Relaxed structures: LaB6

In LaB6, every La atom was replaced by Ca, Sr or Y. Each began in the structure of LaB6, and the atoms and the lattice relaxed within its symmetry.

LaB6 (Pm-3m), relaxed in SCAN (VASP):
{"group": "Pm-3m", "cell": {"a": 4.142}, "sites": [["B", "6f", 0.1998, 0.5, 0.5], ["La", "1a", 0, 0, 0]]}

CaB6 (Pm-3m), relaxed in LDA (Quantum ESPRESSO):
{"group": "Pm-3m", "cell": {"a": 4.092}, "sites": [["B", "6f", 0.2016, 0.5, 0.5], ["Ca", "1a", 0, 0, 0]]}

CaB6 (Pm-3m), relaxed in SCAN (VASP):
{"group": "Pm-3m", "cell": {"a": 4.13}, "sites": [["B", "6f", 0.2017, 0.5, 0.5], ["Ca", "1a", 0, 0, 0]]}

SrB6 (Pm-3m), relaxed in r2SCAN (VASP):
{"group": "Pm-3m", "cell": {"a": 4.191}, "sites": [["B", "6f", 0.2034, 0.5, 0.5], ["Sr", "1a", 0, 0, 0]]}

SrB6 (Pm-3m), relaxed in LDA (Quantum ESPRESSO):
{"group": "Pm-3m", "cell": {"a": 4.139}, "sites": [["B", "6f", 0.2028, 0.5, 0.5], ["Sr", "1a", 0, 0, 0]]}

SrB6 (Pm-3m), relaxed in SCAN (VASP):
{"group": "Pm-3m", "cell": {"a": 4.181}, "sites": [["B", "6f", 0.2032, 0.5, 0.5], ["Sr", "1a", 0, 0, 0]]}

SrB6 (Pm-3m), held on the lattice of LaB6, relaxed in r2SCAN (VASP):
{"group": "Pm-3m", "cell": {"a": 4.152}, "sites": [["B", "6f", 0.2027, 0.5, 0.5], ["Sr", "1a", 0, 0, 0]]}

SrB6 (Pm-3m), held on the lattice of LaB6, relaxed in LDA (Quantum ESPRESSO):
{"group": "Pm-3m", "cell": {"a": 4.102}, "sites": [["B", "6f", 0.2023, 0.5, 0.5], ["Sr", "1a", 0, 0, 0]]}

SrB6 (Pm-3m), held on the lattice of LaB6, relaxed in SCAN (VASP):
{"group": "Pm-3m", "cell": {"a": 4.142}, "sites": [["B", "6f", 0.2026, 0.5, 0.5], ["Sr", "1a", 0, 0, 0]]}
